Relaxed structures: TiSi5C6

In TiSi5C6, one Ti atom in 4 was replaced by Nb or In. All runs used one cell of 48 atoms, in which the atoms and the lattice relaxed.

TiSi5C6 (R3), relaxed in PBEsol:
{"group": "R3", "cell": {"a": 5.438, "c": 15.091}, "sites": [["C", "3a", 0, 0, 0.1249], ["C", "3a", 0, 0, 0.4631], ["C", "3a", 0, 0, 0.7939], ["C", "9b", 0.0257, 0.6908, 0.958], ["Si", "3a", 0, 0, 0.3352], ["Si", "3a", 0, 0, 0.9996], ["Si", "9b", 0.0063, 0.6717, 0.8332], ["Ti", "3a", 0, 0, 0.6596]]}

TiSi5C6 (R3), relaxed in r2SCAN+rVV10:
{"group": "R3", "cell": {"a": 5.434, "c": 15.115}, "sites": [["C", "3a", 0, 0, 0.2057], ["C", "3a", 0, 0, 0.5369], ["C", "3a", 0, 0, 0.8754], ["C", "9b", 0.0015, 0.6417, 0.3755], ["Si", "3a", 0, 0, 0.0005], ["Si", "3a", 0, 0, 0.6649], ["Si", "9b", 0.0014, 0.6614, 0.5], ["Ti", "3a", 0, 0, 0.3401]]}

Nb substituting for Ti in TiSi5C6 (R3), 1 in 4, relaxed in r2SCAN:
{"group": "R3", "cell": {"a": 10.908, "c": 15.101}, "sites": [["C", "3a", 0, 0, 0.1249], ["C", "3a", 0, 0, 0.4658], ["C", "3a", 0, 0, 0.7927], ["C", "9b", 0.0008, 0.5006, 0.7936], ["C", "9b", 0.0008, 0.1852, 0.6245], ["C", "9b", 0.0009, 0.6816, 0.625], ["C", "9b", 0.0129, 0.165, 0.2919], ["C", "9b", 0.1666, 0.014, 0.9579], ["C", "9b", 0.1667, 0.833, 0.4581], ["C", "9b", 0.1667, 0.8331, 0.7975], ["Nb", "3a", 0, 0, 0.6528], ["Si", "3a", 0, 0, 0.3361], ["Si", "3a", 0, 0, 0], ["Si", "9b", 0.0001, 0.1724, 0.4991], ["Si", "9b", 0.0003, 0.6706, 0.5004], ["Si", "9b", 0.0022, 0.5015, 0.0001], ["Si", "9b", 0.0034, 0.1658, 0.1671], ["Si", "9b", 0.1672, 0.0036, 0.8336], ["Si", "9b", 0.1676, 0.8318, 0.6695], ["Ti", "9b", 0.0004, 0.5002, 0.6577]]}

Nb substituting for Ti in TiSi5C6 (R3), 1 in 4, relaxed in PBEsol:
{"group": "R3", "cell": {"a": 10.906, "c": 15.044}, "sites": [["C", "3a", 0, 0, 0.1253], ["C", "3a", 0, 0, 0.4663], ["C", "3a", 0, 0, 0.7915], ["C", "9b", 0.0008, 0.6813, 0.6253], ["C", "9b", 0.0008, 0.185, 0.6249], ["C", "9b", 0.0009, 0.5007, 0.793], ["C", "9b", 0.0126, 0.165, 0.2923], ["C", "9b", 0.1666, 0.0138, 0.9581], ["C", "9b", 0.1667, 0.833, 0.4584], ["C", "9b", 0.1667, 0.8331, 0.7979], ["Nb", "3a", 0, 0, 0.6515], ["Si", "3a", 0, 0, 0.0002], ["Si", "3a", 0, 0, 0.3366], ["Si", "9b", 0.0001, 0.6705, 0.5002], ["Si", "9b", 0.0023, 0.5016, 0.0003], ["Si", "9b", 0.0034, 0.1659, 0.1671], ["Si", "9b", 0.161, 0.4942, 0.1656], ["Si", "9b", 0.167, 0.0035, 0.8333], ["Si", "9b", 0.1675, 0.8317, 0.6699], ["Ti", "9b", 0.0005, 0.5003, 0.6567]]}

Nb substituting for Ti in TiSi5C6 (R3), 1 in 4, relaxed in r2SCAN+rVV10:
{"group": "R3", "cell": {"a": 10.897, "c": 15.079}, "sites": [["C", "3a", 0, 0, 0.125], ["C", "3a", 0, 0, 0.466], ["C", "3a", 0, 0, 0.7925], ["C", "9b", 0.0008, 0.5006, 0.7934], ["C", "9b", 0.0008, 0.1853, 0.6245], ["C", "9b", 0.0009, 0.6817, 0.625], ["C", "9b", 0.013, 0.165, 0.2919], ["C", "9b", 0.1666, 0.014, 0.9579], ["C", "9b", 0.1667, 0.8331, 0.7976], ["C", "9b", 0.1667, 0.833, 0.4581], ["Nb", "3a", 0, 0, 0.6525], ["Si", "3a", 0, 0, 0], ["Si", "3a", 0, 0, 0.3362], ["Si", "9b", 0, 0.1725, 0.4991], ["Si", "9b", 0.0002, 0.6706, 0.5003], ["Si", "9b", 0.0022, 0.5015, 0.0002], ["Si", "9b", 0.0034, 0.1658, 0.1671], ["Si", "9b", 0.1671, 0.0036, 0.8335], ["Si", "9b", 0.1676, 0.8318, 0.6697], ["Ti", "9b", 0.0004, 0.5002, 0.6574]]}

In substituting for Ti in TiSi5C6 (R3), 1 in 4, spin-polarized, relaxed in r2SCAN:
{"group": "R3", "cell": {"a": 10.916, "c": 15.189}, "sites": [["C", "3a", 0, 0, 0.1245], ["C", "3a", 0, 0, 0.4618], ["C", "3a", 0, 0, 0.808], ["C", "9b", 0.0005, 0.5008, 0.7936], ["C", "9b", 0.0008, 0.189, 0.6221], ["C", "9b", 0.0008, 0.6806, 0.6241], ["C", "9b", 0.0118, 0.1645, 0.2906], ["C", "9b", 0.1665, 0.0124, 0.9593], ["C", "9b", 0.1665, 0.3334, 0.7963], ["C", "9b", 0.1671, 0.3342, 0.4571], ["In", "3a", 0, 0, 0.6618], ["Si", "3a", 0, 0, 0.3347], ["Si", "3a", 0, 0, 0.9998], ["Si", "9b", 0.0008, 0.1707, 0.4991], ["Si", "9b", 0.001, 0.6703, 0.4997], ["Si", "9b", 0.0012, 0.4996, 0.9984], ["Si", "9b", 0.0029, 0.1658, 0.1665], ["Si", "9b", 0.1663, 0.334, 0.668], ["Si", "9b", 0.1667, 0.497, 0.5019], ["Ti", "9b", 0.1664, 0.8321, 0.993]]}

In substituting for Ti in TiSi5C6 (R3), 1 in 4, spin-polarized, relaxed in PBEsol:
{"group": "R3", "cell": {"a": 10.911, "c": 15.152}, "sites": [["C", "3a", 0, 0, 0.1248], ["C", "3a", 0, 0, 0.4615], ["C", "3a", 0, 0, 0.8079], ["C", "9b", 0.0001, 0.4999, 0.4632], ["C", "9b", 0.0004, 0.5008, 0.793], ["C", "9b", 0.0008, 0.1884, 0.6219], ["C", "9b", 0.0009, 0.6804, 0.6243], ["C", "9b", 0.0117, 0.1647, 0.2906], ["C", "9b", 0.1667, 0.0119, 0.96], ["C", "9b", 0.1671, 0.3344, 0.4573], ["In", "3a", 0, 0, 0.6631], ["Si", "3a", 0, 0, 0.3347], ["Si", "3a", 0, 0, 0], ["Si", "9b", 0.0009, 0.1704, 0.4987], ["Si", "9b", 0.0009, 0.6702, 0.4994], ["Si", "9b", 0.001, 0.4996, 0.9985], ["Si", "9b", 0.0029, 0.1661, 0.1662], ["Si", "9b", 0.1661, 0.3338, 0.6683], ["Si", "9b", 0.1671, 0.4975, 0.5021], ["Ti", "9b", 0.1665, 0.832, 0.9924]]}

In substituting for Ti in TiSi5C6 (R3), 1 in 4, spin-polarized, relaxed in r2SCAN+rVV10:
{"group": "R3", "cell": {"a": 10.905, "c": 15.168}, "sites": [["C", "3a", 0, 0, 0.1245], ["C", "3a", 0, 0, 0.4618], ["C", "3a", 0, 0, 0.8079], ["C", "9b", 0.0005, 0.5008, 0.7935], ["C", "9b", 0.0008, 0.189, 0.6221], ["C", "9b", 0.0008, 0.6807, 0.6241], ["C", "9b", 0.0118, 0.1645, 0.2906], ["C", "9b", 0.1665, 0.0124, 0.9593], ["C", "9b", 0.1666, 0.3334, 0.7964], ["C", "9b", 0.1671, 0.3342, 0.4571], ["In", "3a", 0, 0, 0.6618], ["Si", "3a", 0, 0, 0.3348], ["Si", "3a", 0, 0, 0.9999], ["Si", "9b", 0.0008, 0.1707, 0.4991], ["Si", "9b", 0.0009, 0.6703, 0.4996], ["Si", "9b", 0.0012, 0.4996, 0.9985], ["Si", "9b", 0.0029, 0.1658, 0.1665], ["Si", "9b", 0.1663, 0.334, 0.6681], ["Si", "9b", 0.1667, 0.497, 0.5019], ["Ti", "9b", 0.1664, 0.8321, 0.9928]]}
